Relaxed structures: ScTa3Fe8

In ScTa3Fe8, the spins of the Fe atoms were started parallel, alternating in sign from one plane of Fe to the next, or absent. The atoms, the lattice and the sizes of the moments relaxed in each state.

ScTa3Fe8 (P3m1), no spin, relaxed in PBE (VASP):
{"group": "P3m1", "cell": {"a": 4.76, "c": 7.836}, "sites": [["Fe", "1a", 0, 0, 0.0005], ["Fe", "1a", 0, 0, 0.5008], ["Fe", "3d", 0.1706, 0.3412, 0.2476], ["Fe", "3d", 0.3433, 0.1716, 0.753], ["Sc", "1b", "1/3", "2/3", 0.5636], ["Ta", "1b", "1/3", "2/3", 0.9341], ["Ta", "1c", "2/3", "1/3", 0.0666], ["Ta", "1c", "2/3", "1/3", 0.4327]]}
